Relaxed structures: BaGa4Se7

In BaGa4Se7, one Se atom in 14 (site 7 of 7) was replaced by S, Sb or I. All runs used one cell of 24 atoms, in which the atoms and the lattice relaxed.

BaGa4Se7 (Pc), relaxed in PBEsol (GPAW):
{"group": "Pc", "cell": {"a": 7.643, "b": 6.522, "c": 14.695, "beta": 121.1}, "sites": [["Ba", "2a", 0.5671, 0.3483, 0.5481], ["Ga", "2a", 0.0091, 0.1651, 0.2425], ["Ga", "2a", 0.2377, 0.366, 0.7247], ["Ga", "2a", 0.4927, 0.156, 0.2259], ["Ga", "2a", 0.9971, 0.0122, 0.5005], ["Se", "2a", 0.1066, 0.4902, 0.3292], ["Se", "2a", 0.3268, 0.1024, 0.0388], ["Se", "2a", 0.3326, 0.0202, 0.811], ["Se", "2a", 0.573, 0.4931, 0.7764], ["Se", "2a", 0.7778, 0.15, 0.0539], ["Se", "2a", 0.8168, 0.0364, 0.804], ["Se", "2a", 0.9945, 0.371, 0.5371]]}

BaGa4Se7 (Pc), relaxed in r2SCAN+D3(BJ) (GPAW):
{"group": "Pc", "cell": {"a": 7.655, "b": 6.53, "c": 14.728, "beta": 121.1}, "sites": [["Ba", "2a", 0.5662, 0.3547, 0.5472], ["Ga", "2a", 0.0083, 0.1641, 0.2412], ["Ga", "2a", 0.2371, 0.3651, 0.7248], ["Ga", "2a", 0.4924, 0.1561, 0.2274], ["Ga", "2a", 0.9991, 0.0115, 0.5001], ["Se", "2a", 0.0031, 0.3674, 0.5384], ["Se", "2a", 0.0992, 0.4897, 0.324], ["Se", "2a", 0.3272, 0.1059, 0.0419], ["Se", "2a", 0.3296, 0.0202, 0.8096], ["Se", "2a", 0.5691, 0.4962, 0.779], ["Se", "2a", 0.7833, 0.148, 0.0541], ["Se", "2a", 0.8173, 0.0308, 0.8044]]}

S substituting for Se (site 7 of 7) in BaGa4Se7 (Pc), 1 in 14, relaxed in PBEsol (GPAW):
24
Lattice="0.0169 -6.5057 -0.0038 -7.6071 0.0197 0.0047 -0.0383 -0.0072 -12.5291" pbc="T T T"
Ga -7.622 -0.089 -12.46
Se -2.172 -3.17 -10.428
Se -4.003 -6.353 -10.177
S -0.118 -6.373 -10.105
Se -6.155 -3.305 -9.703
Ga -2.038 -1.048 -9.342
Ga -3.959 -4.094 -9.093
Ga -5.915 -0.998 -9.13
Se -1.718 -0.94 -6.966
Ba -0.148 -4.194 -6.789
Se -6.042 -0.635 -6.773
Se -3.502 -4.059 -6.734
Ga -3.79 -6.404 -6.301
Se -5.841 -3.288 -4.058
Se -0.151 -0.143 -3.901
Se -3.898 -0.237 -3.814
Se -2.202 -3.225 -3.516
Ga -5.805 -5.431 -3.006
Ga -1.995 -5.501 -2.826
Ga -0.065 -2.384 -2.79
Ba -3.95 -2.262 -0.677
Se -5.486 -5.541 -0.633
Se -2.168 -5.835 -0.473
Se -7.289 -2.419 -0.423

Sb substituting for Se (site 7 of 7) in BaGa4Se7 (Pc), 1 in 14, spin-polarized, relaxed in PBEsol (GPAW):
24
Lattice="0.012 -6.405 0.1036 -7.7224 0.0148 0.0174 -0.0181 0.1988 -12.9064" pbc="T T T"
Se -2.362 -3.022 -10.646
Se -4.145 0.165 -10.417
Sb -0.191 -5.777 -10.31
Se -6.398 -3.201 -9.736
Ga -2.15 -0.88 -9.506
Ga -4.123 -3.979 -9.27
Ga -6.076 -0.781 -9.26
Se -1.759 -0.868 -7.125
Se -3.566 -3.904 -6.921
Se -6.079 -0.588 -6.875
Ba -0.169 -4.022 -6.693
Ga -3.834 -6.227 -6.37
Se -5.818 -3.165 -4.044
Se -3.883 -0.192 -4.002
Se -0.07 -0.116 -4
Se -2.096 -3.122 -3.658
Ga -5.798 -5.325 -3.043
Ga -1.981 -5.382 -2.903
Ga -7.703 -2.303 -2.805
Ba -3.968 -2.221 -0.767
Se -5.495 -5.426 -0.674
Se -2.177 -5.667 -0.556
Se -7.387 -2.314 -0.432
Ga -7.644 -6.337 0.028

I substituting for Se (site 7 of 7) in BaGa4Se7 (Pc), 1 in 14, relaxed in PBEsol (GPAW):
24
Lattice="-0.0046 -6.4812 -0.0548 -7.8605 -0.0057 0.0254 -0.0046 -0.1045 -12.7883" pbc="T T T"
Se -2.44 -3.176 -10.635
I -0.209 -6.258 -10.44
Se -4.224 -6.341 -10.306
Se -6.388 -3.312 -9.667
Ga -2.335 -1.151 -9.399
Ga -4.15 -4.115 -9.199
Ga -5.999 -1.047 -9.082
Se -1.785 -0.965 -7.081
Se -3.586 -4.069 -6.873
Se -6.257 -0.589 -6.771
Ba -0.217 -4.145 -6.718
Ga -3.938 -6.423 -6.465
Se -5.937 -3.345 -4.094
Se -3.939 -0.332 -3.95
Se -2.079 -3.286 -3.762
Se -0.058 -0.202 -3.813
Ga -5.844 -5.53 -3.121
Ga -2.092 -5.556 -2.992
Ga -7.83 -2.54 -2.817
Ba -4.133 -2.418 -0.969
Se -5.445 -5.693 -0.76
Se -2.407 -5.869 -0.655
Se -7.51 -2.513 -0.469
Ga -7.825 -0.033 -0.544

I substituting for Se (site 7 of 7) in BaGa4Se7 (Pc), 1 in 14, relaxed in r2SCAN+D3(BJ) (GPAW):
24
Lattice="-0.0112 -6.4899 -0.0534 -7.8959 -0.0137 0.0171 -0.0185 -0.1016 -12.8265" pbc="T T T"
Se -2.427 -3.168 -10.61
I -0.208 -6.279 -10.455
Se -4.234 -6.339 -10.334
Se -6.356 -3.286 -9.748
Ga -2.352 -1.127 -9.426
Ga -4.157 -4.118 -9.233
Ga -5.994 -1.04 -9.138
Se -1.846 -0.948 -7.115
Se -3.652 -4.088 -6.913
Ba -0.229 -4.125 -6.758
Se -6.24 -0.605 -6.839
Ga -3.97 -6.418 -6.463
Se -6.003 -3.375 -4.078
Se -3.969 -0.297 -3.97
Se -2.087 -3.313 -3.754
Se -0.072 -0.211 -3.819
Ga -5.908 -5.559 -3.137
Ga -2.107 -5.577 -3.013
Ga -7.893 -2.551 -2.839
Ba -4.143 -2.462 -0.912
Se -5.539 -5.724 -0.789
Se -2.406 -5.883 -0.688
Se -7.608 -2.522 -0.498
Ga -7.882 -0.066 -0.529
